Relaxed structures: Cs2HfS3

A uniaxial stress strained Cs2HfS3 along [001]. Positive strain is tensile. Indices refer to the conventional cell of the ordered crystal (P21/m). The atoms and the rest of the lattice relaxed, so that the only stress is the imposed one.

Cs2HfS3 (P21/m), relaxed in PBEsol (VASP):
{"group": "P2_1/m", "cell": {"a": 8.268, "b": 3.852, "c": 10.814, "beta": 97.08}, "sites": [["Cs", "2e", 0.0794, 0.75, 0.6454], ["Cs", "2e", 0.2502, 0.25, 0.9792], ["Hf", "2e", 0.4097, 0.75, 0.3401], ["S", "2e", 0.1559, 0.75, 0.2084], ["S", "2e", 0.3276, 0.25, 0.4836], ["S", "2e", 0.4637, 0.75, 0.7721]]}

Cs2HfS3 (P21/m), -0.75% uniaxial strain along [001], relaxed in PBEsol (VASP):
{"group": "P2_1/m", "cell": {"a": 8.284, "b": 3.859, "c": 10.733, "beta": 96.97}, "sites": [["Cs", "2e", 0.0798, 0.75, 0.6457], ["Cs", "2e", 0.2495, 0.25, 0.978], ["Hf", "2e", 0.4098, 0.75, 0.34], ["S", "2e", 0.1561, 0.75, 0.2084], ["S", "2e", 0.3276, 0.25, 0.4842], ["S", "2e", 0.4641, 0.75, 0.773]]}

Cs2HfS3 (P21/m), -1.5% uniaxial strain along [001], relaxed in PBEsol (VASP):
{"group": "P2_1/m", "cell": {"a": 8.301, "b": 3.866, "c": 10.651, "beta": 96.85}, "sites": [["Cs", "2e", 0.0804, 0.75, 0.646], ["Cs", "2e", 0.2488, 0.25, 0.9769], ["Hf", "2e", 0.41, 0.75, 0.3398], ["S", "2e", 0.1562, 0.75, 0.2085], ["S", "2e", 0.3278, 0.25, 0.4848], ["S", "2e", 0.4646, 0.75, 0.774]]}

Cs2HfS3 (P21/m), -2.25% uniaxial strain along [001], relaxed in PBEsol (VASP):
{"group": "P2_1/m", "cell": {"a": 8.319, "b": 3.873, "c": 10.57, "beta": 96.73}, "sites": [["Cs", "2e", 0.0809, 0.75, 0.6463], ["Cs", "2e", 0.248, 0.25, 0.9759], ["Hf", "2e", 0.4101, 0.75, 0.3396], ["S", "2e", 0.1563, 0.75, 0.2087], ["S", "2e", 0.3279, 0.25, 0.4855], ["S", "2e", 0.4652, 0.75, 0.775]]}

Cs2HfS3 (P21/m), -2.25% uniaxial strain along [001], other dimensions held, relaxed in PBEsol (VASP):
{"group": "P2_1/m", "cell": {"a": 8.265, "b": 3.852, "c": 10.57, "beta": 96.92}, "sites": [["Cs", "2e", 0.0806, 0.75, 0.6462], ["Cs", "2e", 0.2473, 0.25, 0.9747], ["Hf", "2e", 0.4096, 0.75, 0.3391], ["S", "2e", 0.1547, 0.75, 0.2071], ["S", "2e", 0.3269, 0.25, 0.4851], ["S", "2e", 0.465, 0.75, 0.7755]]}
